Relaxed structures: Ga4Al2P3As3

In Ga4Al2P3As3, one P atom in 6 (site 1 of 3) was replaced by Si, Se or Sn. All runs used one cell of 24 atoms, in which the atoms and the lattice relaxed.

Ga4Al2P3As3 (Pm), relaxed in r2SCAN (VASP):
{"group": "Pm", "cell": {"a": 6.816, "b": 3.936, "c": 9.631, "beta": 90.04}, "sites": [["Al", "1b", 0.1596, 0.5, 0.3351], ["Al", "1b", 0.8337, 0.5, 0.6616], ["As", "1a", 0.3321, 0, 0.9139], ["As", "1b", 0.499, 0.5, 0.2526], ["As", "1b", 0.8358, 0.5, 0.9159], ["Ga", "1a", 0.0001, 0, 0.0073], ["Ga", "1a", 0.3323, 0, 0.659], ["Ga", "1a", 0.6729, 0, 0.337], ["Ga", "1b", 0.5013, 0.5, 0.9996], ["P", "1a", 0.0004, 0, 0.2537], ["P", "1a", 0.6678, 0, 0.5835], ["P", "1b", 0.1649, 0.5, 0.5807]]}

Ga4Al2P3As3 (Pm), relaxed in PBEsol (VASP):
{"group": "Pm", "cell": {"a": 6.809, "b": 3.933, "c": 9.617, "beta": 90.03}, "sites": [["Al", "1b", 0.1595, 0.5, 0.3351], ["Al", "1b", 0.8339, 0.5, 0.6613], ["As", "1a", 0.3319, 0, 0.9138], ["As", "1b", 0.4995, 0.5, 0.2525], ["As", "1b", 0.836, 0.5, 0.9161], ["Ga", "1a", 0.3323, 0, 0.6588], ["Ga", "1a", 0.6731, 0, 0.3372], ["Ga", "1a", 0.9998, 0, 0.0076], ["Ga", "1b", 0.5012, 0.5, 0.9994], ["P", "1a", 0.6672, 0, 0.5834], ["P", "1a", 0, 0, 0.2537], ["P", "1b", 0.1657, 0.5, 0.581]]}

Si substituting for P (site 1 of 3) in Ga4Al2P3As3 (Pm), 1 in 6, relaxed in r2SCAN (VASP):
24
Lattice="-6.7789 3.9529 0.0131 6.7789 3.9529 -0.0131 0.0184 -3.9529 -9.728" pbc="T T T"
As 1.133 -1.981 -8.878
As -2.237 0 -8.88
As 4.545 0 -8.889
As 1.133 1.981 -8.878
Ga -2.249 0 -6.444
Al -5.634 1.97 -6.414
Al 1.145 1.982 -6.427
Ga -2.238 3.953 -6.402
P 2.261 0 -5.666
P -1.12 1.959 -5.665
P 5.659 1.994 -5.678
P 2.273 3.953 -5.673
Ga 2.232 0 -3.284
Al -1.067 1.937 -3.298
Al 5.712 2.016 -3.311
Ga 2.204 3.953 -3.318
P 0.007 0 -2.452
As 3.4 1.983 -2.454
As -3.379 1.97 -2.441
Si -0.028 3.953 -2.426
Ga 0.011 0 -0.068
Ga 0.014 3.953 -0.075
Ga 3.382 1.979 -0.013
Ga 3.382 5.927 -0.013

Si substituting for P (site 1 of 3) in Ga4Al2P3As3 (Pm), 1 in 6, relaxed in PBEsol (VASP):
24
Lattice="-6.767 3.9494 0.0138 6.767 3.9494 -0.0138 0.0194 -3.9494 -9.7172" pbc="T T T"
As 1.131 -1.979 -8.869
As -2.231 0 -8.87
As 4.539 0 -8.879
As 1.131 1.979 -8.869
Ga -2.247 0 -6.437
Al -5.623 1.967 -6.401
Al 1.144 1.982 -6.415
Ga -2.233 3.949 -6.394
P 2.261 0 -5.658
P -1.123 1.957 -5.664
P 5.644 1.993 -5.677
P 2.275 3.949 -5.662
Ga 2.227 0 -3.282
Al -1.063 1.936 -3.297
Al 5.704 2.013 -3.311
Ga 2.198 3.949 -3.312
As 3.391 1.982 -2.452
P 0.01 0 -2.448
As -3.376 1.967 -2.438
Si -0.027 3.949 -2.422
Ga 0.013 0 -0.073
Ga 0.016 3.949 -0.074
Ga 3.378 1.977 -0.014
Ga 3.378 5.922 -0.014

Se substituting for P (site 1 of 3) in Ga4Al2P3As3 (Pm), 1 in 6, relaxed in r2SCAN (VASP):
24
Lattice="-6.8625 3.9558 0.0215 6.8625 3.9558 -0.0215 0.0304 -3.9558 -9.6903" pbc="T T T"
Ga 3.454 -1.961 -9.691
Ga 3.454 1.961 -9.691
Ga 0.01 0 -9.576
As 1.167 -1.999 -8.865
As 4.613 0 -8.853
As 1.167 1.999 -8.865
As -2.286 0 -8.842
Ga -2.262 0 -6.373
Al -5.711 1.981 -6.381
Al 1.152 1.975 -6.403
Ga -2.27 3.956 -6.357
P 2.286 0 -5.674
P 5.751 1.98 -5.663
P 2.297 3.956 -5.693
P -1.111 1.976 -5.641
Ga 2.432 3.956 -3.364
Ga 2.244 0 -3.303
Al -1.141 1.882 -3.3
Al 5.722 2.074 -3.321
P 0.014 0 -2.453
As 3.449 1.957 -2.453
Se 0.01 3.956 -2.47
As -3.413 1.999 -2.431
Ga -0.016 0 -0.064

Se substituting for P (site 1 of 3) in Ga4Al2P3As3 (Pm), 1 in 6, relaxed in PBEsol (VASP):
24
Lattice="-6.8559 3.9525 0.0169 6.8559 3.9525 -0.0169 0.0239 -3.9525 -9.6778" pbc="T T T"
Ga 3.444 -1.96 -9.674
Ga 3.444 1.96 -9.674
Ga 0.004 0 -9.572
As 1.159 -1.998 -8.855
As 1.159 1.998 -8.855
As -2.292 0 -8.83
As 4.602 0 -8.838
Ga -2.262 0 -6.365
Al -5.708 1.978 -6.373
Al 1.148 1.974 -6.39
Ga -2.272 3.953 -6.352
P 2.286 0 -5.664
P 5.736 1.977 -5.658
P 2.297 3.953 -5.684
P -1.12 1.976 -5.641
Ga 2.425 3.953 -3.357
Ga 2.237 0 -3.3
Al -1.14 1.879 -3.297
Al 5.716 2.074 -3.314
Se 0.016 3.953 -2.466
P 0.018 0 -2.447
As -3.417 2 -2.427
As 3.439 1.952 -2.444
Ga -0.017 0 -0.064

Sn substituting for P (site 1 of 3) in Ga4Al2P3As3 (Pm), 1 in 6, relaxed in r2SCAN (VASP):
24
Lattice="-6.8206 3.9847 0.0115 6.8206 3.9847 -0.0115 0.0162 -3.9847 -9.8134" pbc="T T T"
Ga 3.423 -1.987 -9.815
Ga 3.423 1.987 -9.815
Ga 0.049 0 -9.696
As -2.274 0 -8.968
As 4.567 0 -8.972
As 1.158 -2.026 -8.92
As 1.158 2.026 -8.92
Ga -2.285 0 -6.551
Al -5.663 1.976 -6.456
Al 1.158 2.009 -6.467
Ga -2.259 3.985 -6.468
P -1.141 1.956 -5.759
P 5.68 2.028 -5.77
P 2.271 0 -5.722
P 2.3 3.985 -5.725
Al -1.133 1.845 -3.397
Al 5.687 2.14 -3.409
Ga 2.343 3.985 -3.387
Ga 2.245 0 -3.332
P 0.015 0 -2.474
As -3.402 1.998 -2.459
As 3.418 1.987 -2.471
Sn -0.054 3.985 -2.414
Ga 0.003 0 -0.054

Sn substituting for P (site 1 of 3) in Ga4Al2P3As3 (Pm), 1 in 6, relaxed in PBEsol (VASP):
24
Lattice="-6.8089 3.9798 0.0106 6.8089 3.9798 -0.0106 0.015 -3.9798 -9.8001" pbc="T T T"
Ga 0.052 0 -9.681
As -2.27 0 -8.962
As 4.561 0 -8.956
As 1.158 -2.025 -8.908
As 1.158 2.025 -8.908
Ga -2.288 0 -6.548
Al 1.154 2.008 -6.452
Ga -2.256 3.98 -6.456
Al -5.655 1.972 -6.441
P -1.147 1.952 -5.759
P 5.662 2.028 -5.77
P 2.268 0 -5.711
P 2.298 3.98 -5.71
Al -1.129 1.841 -3.397
Al 5.68 2.139 -3.407
Ga 2.334 3.98 -3.377
Ga 2.24 0 -3.328
P 0.02 0 -2.466
As -3.399 1.995 -2.455
As 3.41 1.984 -2.466
Sn -0.059 3.98 -2.41
Ga 0.006 0 -0.057
Ga 3.404 1.997 -0.004
Ga 3.404 5.962 -0.004
